SrMoWS6 (C2/m)

This crystal was modelled from SrW2O6 (C2/m) by replacing O by S, then replacing 50% of the W by Mo in an ordered pattern, then rearranging the Mo and W atoms into a pattern of space group C2/m.

Method
The geometry is from HSE06 (VASP, 450 eV cutoff) under symmetry constraints. Values from r2SCAN (VASP) follow a separate relaxation.

Computing times, on virtual CPUs of a shared AMD EPYC server
Method | k-points | One run
HSE06 (VASP) | 3×3×2 | not given
r2SCAN (VASP) | 4×4×2 | not given
TASK (VASP) | 4×4×2 | not given
B3LYP (Quantum ESPRESSO) | 2×2×1 | 5.3 min on 12 CPUs
PBEsol+DMFT (w2dynamics) | 6×6×2 | not given
One run is the wall time to compute the 18-atom cell from scratch, at fixed geometry with those k-points, plus any analysis of its bands, orbitals and charges, which differs between methods. Semilocal runs correct the energies, forces and stresses of HSE06 (VASP) for a coarse k-mesh, and a single run's time leaves them out. DMFT's k-points and times are for primitive cells, which can have fewer atoms, and one run covers its bands and all the iterations of its loop.

Spin-orbit coupling is left out of the properties listed below, though the crystal holds W. The formation energy's elemental references include the S8 molecule. The HSE06 k-mesh is coarse, which can put its gap about 0.05 eV off.

Structure
The crystal is monoclinic (C2/m). Its primitive cell in POSCAR format:
SrMoWS6
1.0
-5.9305 0 0.3419
-2.9653 5.3151 0.171
0.968 0 -13.5387
S Sr Mo W
12 2 2 2
Direct
0.5982 0.0014 0.6285
0.6015 0.0014 0.1288
0.4004 0.0014 0.8715
0.3971 0.0014 0.3712
0.6455 0.3817 0.8443
0.6503 0.3779 0.3445
0.3532 0.6211 0.6557
0.3483 0.6248 0.1555
0.9729 0.3817 0.6557
0.9718 0.3779 0.1555
0.0258 0.6211 0.8443
0.0268 0.6248 0.3445
0.9982 0.0014 0.9992
0.0004 0.0014 0.5008
0.6314 0.7372 0.75
0.3672 0.2656 0.75
0.6323 0.7355 0.25
0.3664 0.2673 0.25

Stability
At 0 K, the machine-learned potential PET-OMAD-S finds it unstable, with imaginary vibration in a supercell of 72 atoms (down to 29i cm⁻¹). In HSE06 another ordering, of space group C2/c, lies 2 meV/atom lower.

Properties
Band gap (eV): HSE06 gives 1.06, r2SCAN gives 0.58
Formation energy (eV/atom): HSE06 gives −0.837, r2SCAN gives −0.962
Volume per atom (Å³): HSE06 gives 23.61, r2SCAN gives 23.77

In HSE06 the gap is indirect; the valence edge is mainly S p and W d. The hybrid B3LYP in the program Quantum ESPRESSO disagrees on the band gap, giving 1.53 eV. Dynamical mean-field theory (PBEsol+DMFT in w2dynamics; U = 3.2 eV and J = 0.53 eV on Mo d; a static U of 3 eV on S p) describes the paramagnet at 600 K. Such results depend on U and J, and a gap is typically 0.6 eV off. The paramagnet is an insulator, whose states are 21% Mo d just below the gap and 50% just above. It has a gap of about 0.4 eV and no large unscreened d moment.